Relaxed structures: WMo3

In WMo3, a fraction x of the Mo atoms was replaced by Ta. Every composition used one cell of 12 atoms with 9 of these sites, and the atoms and the lattice relaxed.

WMo3 (Immm), relaxed in r2SCAN (our DFT code):
{"group": "Immm", "cell": {"a": 4.46, "b": 4.466, "c": 6.309}, "sites": [["Mo", "2c", 0, 0, 0.5], ["Mo", "4j", 0, 0.5, 0.2499], ["W", "2a", 0, 0, 0]]}

WMo3 (Immm), relaxed in PBEsol (our DFT code):
{"group": "Immm", "cell": {"a": 4.434, "b": 4.437, "c": 6.272}, "sites": [["Mo", "2c", 0, 0, 0.5], ["Mo", "4j", 0, 0.5, 0.25], ["W", "2a", 0, 0, 0]]}

WMo3 (Immm), relaxed in SG4 (VASP):
{"group": "Immm", "cell": {"a": 4.437, "b": 4.442, "c": 6.277}, "sites": [["Mo", "2c", 0, 0, 0.5], ["Mo", "4j", 0, 0.5, 0.25], ["W", "2a", 0, 0, 0]]}

WMo3 (Immm), relaxed in r2SCAN+SOC (our DFT code):
{"group": "Immm", "cell": {"a": 4.461, "b": 4.466, "c": 6.31}, "sites": [["Mo", "2c", 0, 0, 0.5], ["Mo", "4j", 0, 0.5, 0.2499], ["W", "2a", 0, 0, 0]]}

WMo3 (Immm), relaxed in HISS (our DFT code):
{"group": "Immm", "cell": {"a": 4.437, "b": 4.437, "c": 6.27}, "sites": [["Mo", "2c", 0, 0, 0.5], ["Mo", "4j", 0, 0.5, 0.2499], ["W", "2a", 0, 0, 0]]}

WMo3 (Immm), relaxed in HSE06 (our DFT code):
{"group": "Immm", "cell": {"a": 4.439, "b": 4.449, "c": 6.283}, "sites": [["Mo", "2c", 0, 0, 0.5], ["Mo", "4j", 0, 0.5, 0.2499], ["W", "2a", 0, 0, 0]]}

W3Ta2Mo7 (Immm), relaxed in PBEsol (our DFT code):
{"group": "Immm", "cell": {"a": 4.469, "b": 6.314, "c": 13.383}, "sites": [["Mo", "2c", 0, 0, 0.5], ["Mo", "4g", 0, 0.2526, 0], ["Mo", "8l", 0, 0.2487, 0.3347], ["Ta", "4i", 0, 0, 0.1665], ["W", "2b", 0, 0.5, 0.5], ["W", "4j", 0, 0.5, 0.1665]]}

W3Ta2Mo7 (Immm), relaxed in SG4 (VASP):
{"group": "Immm", "cell": {"a": 4.473, "b": 6.322, "c": 13.395}, "sites": [["Mo", "2c", 0, 0, 0.5], ["Mo", "4g", 0, 0.2527, 0], ["Mo", "8l", 0, 0.2486, 0.3347], ["Ta", "4i", 0, 0, 0.1665], ["W", "2b", 0, 0.5, 0.5], ["W", "4j", 0, 0.5, 0.1665]]}

W3Ta2Mo7 (Immm), relaxed in HISS (our DFT code):
{"group": "Immm", "cell": {"a": 4.467, "b": 6.325, "c": 13.398}, "sites": [["Mo", "2d", 0, 0.5, 0], ["Mo", "4h", 0, 0.2463, 0.5], ["Mo", "8l", 0, 0.2519, 0.1649], ["Ta", "4j", 0, 0.5, 0.3336], ["W", "2a", 0, 0, 0], ["W", "4i", 0, 0, 0.3332]]}

W3Ta4Mo5 (Imm2), relaxed in PBEsol (our DFT code):
{"group": "Imm2", "cell": {"a": 4.494, "b": 13.493, "c": 6.36}, "sites": [["Mo", "2b", 0, 0.5, 0.5022], ["Mo", "4d", 0, 0.1677, 0.4989], ["Mo", "4d", 0, 0.3331, 0.7501], ["Ta", "2a", 0, 0, 0.2496], ["Ta", "2a", 0, 0, 0.7498], ["Ta", "4d", 0, 0.3335, 0.2502], ["W", "2b", 0, 0.5, 0.9961], ["W", "4d", 0, 0.1681, 0.0019]]}

W3Ta4Mo5 (Imm2), relaxed in SG4 (VASP):
{"group": "Imm2", "cell": {"a": 4.499, "b": 13.508, "c": 6.368}, "sites": [["Mo", "2a", 0, 0, 0.5023], ["Mo", "4d", 0, 0.1669, 0.7501], ["Mo", "4d", 0, 0.3323, 0.4989], ["Ta", "2b", 0, 0.5, 0.2496], ["Ta", "2b", 0, 0.5, 0.7498], ["Ta", "4d", 0, 0.1664, 0.2502], ["W", "2a", 0, 0, 0.996], ["W", "4d", 0, 0.3319, 0.0019]]}

W3Ta4Mo5 (Imm2), relaxed in r2SCAN+SOC (our DFT code):
{"group": "Imm2", "cell": {"a": 4.524, "b": 13.568, "c": 6.399}, "sites": [["Mo", "2b", 0, 0.5, 0.4976], ["Mo", "4d", 0, 0.1678, 0.5011], ["Mo", "4d", 0, 0.333, 0.2498], ["Ta", "2a", 0, 0, 0.2503], ["Ta", "2a", 0, 0, 0.7505], ["Ta", "4d", 0, 0.3339, 0.7497], ["W", "2b", 0, 0.5, 0.0044], ["W", "4d", 0, 0.1683, 0.9979]]}

W3Ta4Mo5 (Imm2), relaxed in HISS (our DFT code):
{"group": "Imm2", "cell": {"a": 4.508, "b": 13.487, "c": 6.376}, "sites": [["Mo", "2b", 0, 0.5, 0.4967], ["Mo", "4d", 0, 0.1681, 0.5014], ["Mo", "4d", 0, 0.3329, 0.2498], ["Ta", "2a", 0, 0, 0.2505], ["Ta", "2a", 0, 0, 0.7507], ["Ta", "4d", 0, 0.3341, 0.7495], ["W", "2b", 0, 0.5, 0.0059], ["W", "4d", 0, 0.1688, 0.9974]]}

W3Ta4Mo5 (Imm2), relaxed in HSE06 (our DFT code):
{"group": "Imm2", "cell": {"a": 4.511, "b": 13.524, "c": 6.385}, "sites": [["Mo", "2a", 0, 0, 0.4971], ["Mo", "4d", 0, 0.167, 0.2498], ["Mo", "4d", 0, 0.332, 0.5013], ["Ta", "2b", 0, 0.5, 0.2504], ["Ta", "2b", 0, 0.5, 0.7506], ["Ta", "4d", 0, 0.1662, 0.7496], ["W", "2a", 0, 0, 0.0052], ["W", "4d", 0, 0.3315, 0.9976]]}

W3Ta8Mo (Immm), relaxed in PBEsol (our DFT code):
{"group": "Immm", "cell": {"a": 4.573, "b": 6.467, "c": 13.675}, "sites": [["Mo", "2c", 0, 0, 0.5], ["Ta", "4g", 0, 0.2554, 0], ["Ta", "4i", 0, 0, 0.1659], ["Ta", "8l", 0, 0.2472, 0.3355], ["W", "2b", 0, 0.5, 0.5], ["W", "4j", 0, 0.5, 0.1688]]}

W3Ta8Mo (Immm), relaxed in SG4 (VASP):
{"group": "Immm", "cell": {"a": 4.577, "b": 6.479, "c": 13.699}, "sites": [["Mo", "2c", 0, 0, 0.5], ["Ta", "4g", 0, 0.2556, 0], ["Ta", "4i", 0, 0, 0.1658], ["Ta", "8l", 0, 0.2471, 0.3355], ["W", "2b", 0, 0.5, 0.5], ["W", "4j", 0, 0.5, 0.1689]]}

W3Ta8Mo (Immm), relaxed in HISS (our DFT code):
{"group": "Immm", "cell": {"a": 4.584, "b": 6.537, "c": 13.722}, "sites": [["Mo", "2c", 0, 0, 0.5], ["Ta", "4g", 0, 0.2598, 0], ["Ta", "4i", 0, 0, 0.1649], ["Ta", "8l", 0, 0.2454, 0.3367], ["W", "2b", 0, 0.5, 0.5], ["W", "4j", 0, 0.5, 0.1712]]}

WTa3 (Immm), relaxed in r2SCAN (our DFT code):
{"group": "Immm", "cell": {"a": 4.611, "b": 4.621, "c": 6.523}, "sites": [["Ta", "2c", 0, 0, 0.5], ["Ta", "4j", 0, 0.5, 0.2499], ["W", "2a", 0, 0, 0]]}

WTa3 (Immm), relaxed in PBEsol (our DFT code):
{"group": "Immm", "cell": {"a": 4.582, "b": 4.593, "c": 6.481}, "sites": [["Ta", "2c", 0, 0, 0.5], ["Ta", "4j", 0, 0.5, 0.2499], ["W", "2a", 0, 0, 0]]}

WTa3 (Immm), relaxed in SG4 (VASP):
{"group": "Immm", "cell": {"a": 4.59, "b": 4.601, "c": 6.493}, "sites": [["Ta", "2c", 0, 0, 0.5], ["Ta", "4j", 0, 0.5, 0.2499], ["W", "2a", 0, 0, 0]]}

WTa3 (Immm), relaxed in r2SCAN+SOC (our DFT code):
{"group": "Immm", "cell": {"a": 4.613, "b": 4.619, "c": 6.522}, "sites": [["Ta", "2c", 0, 0, 0.5], ["Ta", "4j", 0, 0.5, 0.2499], ["W", "2a", 0, 0, 0]]}
